Computed properties of Mg2Cd2HgTe5 (Imm2)

The starting structure is that of CdTe (F-43m), with 2/5 of the Cd replaced by Mg and 1/5 of the Cd replaced by Hg in one ordered arrangement.

Method
Our DFT code relaxed the cell in r2SCAN, with our DFT code's soft PAW datasets, plane waves to 500 eV, Gaussian smearing of 0.02 eV. That geometry also served for the hybrid HSE06 (our DFT code). A copy was also relaxed with PBEsol (our DFT code).

Computing times, on virtual CPUs of a shared AMD EPYC server
Method | k-points | One run
r2SCAN (our DFT code) | 5×5×5 | 2.9 min on 1 CPU
PBEsol (our DFT code) | 5×5×5 | 92 s on 1 CPU
OFR2 (VASP) | 5×5×5 | not given
r2SCAN+SOC (our DFT code) | 5×5×5 | 2.1 min on 4 CPUs
HSE06 (our DFT code) | 3×3×3 | 68 s on 2 CPUs
ωB97X (VASP) | 3×3×3 | not given
One run is the wall time to compute the 10-atom cell from scratch, at fixed geometry with those k-points, plus any analysis of its bands, orbitals and charges, which differs between methods.

Spin-orbit coupling is left out of the properties listed below, though the crystal holds Hg and Te. A review of the runs doubts the band gap from ωB97X (VASP), as the k-mesh, or the interpolation on it, may be too coarse.

Structure
{"space_group": "Imm2 (No. 44)", "abc_angstrom": [4.629, 23.095, 6.49], "angles": [90, 90, 90], "sites": [["Mg", "4d", 0, 0.4003, 0.001], ["Cd", "4d", 0, 0.1998, 0.9997], ["Te", "4d", 0, 0.3013, 0.7532], ["Te", "4d", 0, 0.1002, 0.743], ["Te", "2b", 0.5, 0, 0.2562], ["Hg", "2a", 0, 0, 0]]}

Properties
Property | r2SCAN | HSE06 | PBEsol
Band gap (eV) | 1.45 | 1.81 | 0.97
Formation energy (eV/atom) | −0.683 | n/a | −0.504
Volume per atom (Å³) | 34.69 | n/a | 33.90
Bulk modulus (GPa) | n/a | n/a | 39
Harmonic-mean electron mass (m_e) | 0.132 | n/a | 0.092

In r2SCAN the gap is direct; the valence edge is mainly Te p; the conduction edge is mainly Te s, Cd s and Hg s. ωB97X typically makes a semiconductor's gap 4.2 eV too wide. The hybrid ωB97X in the program VASP disagrees on the band gap, giving 6.21 eV.

Stability
At 0 K, r2SCAN finds a vibration that is very soft or unstable.